Monoclinic Mg4La4N4SO3 from first principles

This crystal was modelled from MgLaNO (Pmc21) by replacing 25% of the O by S in an ordered pattern.

Method
r2SCAN: meta-GGA DFT (VASP), gave the structure
HSE06: hybrid DFT (VASP), at the r2SCAN geometry
PBEsol: plane-wave DFT (VASP), relaxed for itself

Computing times, on virtual CPUs of a shared Intel Xeon server
Method | k-points | One run
r2SCAN (VASP) | 4×4×4 | 3.3 min on 8 CPUs
PBEsol (VASP) | 4×4×4 | 6.1 min on 2 CPUs
TPSS (VASP) | 4×4×4 | 67 min on 2 CPUs
HSE06 (VASP) | 3×3×3 | 6.9 min on 16 CPUs
One run is the wall time to compute the 16-atom cell from scratch, at fixed geometry with those k-points, plus any analysis of its bands, orbitals and charges, which differs between methods.

The formation energy's elemental references include the S8 molecule.

Structure
The crystal is monoclinic (Cm). Its primitive cell in POSCAR format:
Mg4La4N4SO3
1.0
-3.8368 -0.1855 -5.8338
3.8368 -0.1855 -5.8338
3.8368 -6.2559 -0.204
N S O Mg La
4 1 3 4 4
Direct
0.7115 0.8589 0.8425
0.2014 0.369 0.8425
0.1073 0.9385 0.1665
0.605 0.4408 0.1665
0.116 0.0573 0.5587
0.6283 0.5123 0.616
0.2718 0.3816 0.3902
0.7319 0.8671 0.3648
0.3687 0.167 0.7016
0.8352 0.6513 0.6839
0.4024 0.5803 0.3222
0.854 0.0776 0.2764
0.8933 0.0937 0.8147
0.4084 0.5786 0.8147
0.3304 0.1353 0.2194
0.8547 0.611 0.2194

Properties
Band gap (eV): r2SCAN gives 1.23, HSE06 gives 1.87, PBEsol gives 0.81
Formation energy (eV/atom): r2SCAN gives −1.935, PBEsol gives −1.753
Volume per atom (Å³): r2SCAN gives 17.49, PBEsol gives 17.23
Harmonic-mean electron mass (m_e): r2SCAN gives 0.446, PBEsol gives 0.431

In r2SCAN the gap is nearly direct in this ordered cell; the valence edge is mainly N p.

Stability
At 0 K, the machine-learned potential MACE-MPA-0 finds it unstable against strain.